Relaxed structures: Zn2SSe

Hydrostatic pressure was applied to Zn2SSe. The atoms and the lattice relaxed at each pressure.

Zn2SSe (P3m1), at 0.5 GPa, relaxed in PBEsol (VASP):
{"group": "P3m1", "cell": {"a": 3.872, "c": 6.366}, "sites": [["S", "1a", 0, 0, 0.3772], ["Se", "1b", "1/3", "2/3", 0.8733], ["Zn", "1a", 0, 0, 0.0135], ["Zn", "1b", "1/3", "2/3", 0.49]]}

Zn2SSe (P3m1), at 1 GPa, relaxed in PBEsol (VASP):
{"group": "P3m1", "cell": {"a": 3.863, "c": 6.353}, "sites": [["S", "1a", 0, 0, 0.3772], ["Se", "1b", "1/3", "2/3", 0.8732], ["Zn", "1a", 0, 0, 0.0136], ["Zn", "1b", "1/3", "2/3", 0.49]]}

Zn2SSe (P3m1), at 1.5 GPa, relaxed in PBEsol (VASP):
{"group": "P3m1", "cell": {"a": 3.854, "c": 6.34}, "sites": [["S", "1a", 0, 0, 0.3773], ["Se", "1b", "1/3", "2/3", 0.873], ["Zn", "1a", 0, 0, 0.0137], ["Zn", "1b", "1/3", "2/3", 0.49]]}

Zn2SSe (P3m1), at 2 GPa, relaxed in PBEsol (VASP):
{"group": "P3m1", "cell": {"a": 3.845, "c": 6.328}, "sites": [["S", "1a", 0, 0, 0.3773], ["Se", "1b", "1/3", "2/3", 0.8729], ["Zn", "1a", 0, 0, 0.0138], ["Zn", "1b", "1/3", "2/3", 0.4899]]}
